Relaxed structures: BP

One point defect at a time was put into BP: B vacancy; P vacancy; Li interstitial. The perfect cell has 54 atoms. Its lattice was held, and the atoms relaxed.

A neutral B vacancy in BP (F-43m), 54-atom cell, spin-polarized, relaxed in PBEsol (GPAW):
{"group": "F-43m", "cell": {"a": 13.568}, "sites": [["B", "16e", 0.0834, 0.0834, 0.5834], ["B", "16e", 0.0834, 0.0834, 0.9166], ["B", "24g", 0.0832, 0.25, 0.75], ["B", "48h", 0.084, 0.084, 0.2499], ["P", "4a", 0, 0, 0], ["P", "16e", 0.1667, 0.1667, 0.6667], ["P", "16e", 0.1669, 0.1669, 0.3331], ["P", "24f", 0, 0, 0.3337], ["P", "48h", 0.0001, 0.1667, 0.1667]]}

A neutral P vacancy in BP (F-43m), 54-atom cell, spin-polarized, relaxed in PBEsol (GPAW):
{"group": "F-43m", "cell": {"a": 13.568}, "sites": [["B", "4a", 0, 0, 0], ["B", "16e", 0.1611, 0.1611, 0.6611], ["B", "16e", 0.1667, 0.1667, 0.3333], ["B", "24f", 0, 0, 0.3332], ["B", "48h", 0.0001, 0.1667, 0.1667], ["P", "16e", 0.0833, 0.0833, 0.0833], ["P", "16e", 0.0834, 0.0834, 0.4166], ["P", "24g", 0.0833, 0.25, 0.25], ["P", "48h", 0.0845, 0.0845, 0.7507]]}

A neutral Li interstitial in BP (F-43m), 54-atom cell, relaxed in PBEsol (GPAW):
{"group": "F-43m", "cell": {"a": 13.568}, "sites": [["B", "4b", 0, 0, 0.5], ["B", "16e", 0.1645, 0.1645, 0.8355], ["B", "16e", 0.1668, 0.1668, 0.1668], ["B", "24f", 0, 0, 0.167], ["B", "48h", 0.0007, 0.166, 0.334], ["Li", "4d", 0.25, 0.25, 0.75], ["P", "4c", 0.25, 0.25, 0.25], ["P", "16e", 0.0824, 0.0824, 0.9176], ["P", "16e", 0.0833, 0.0833, 0.5833], ["P", "24g", 0.0794, 0.25, 0.75], ["P", "48h", 0.0834, 0.0834, 0.2499]]}
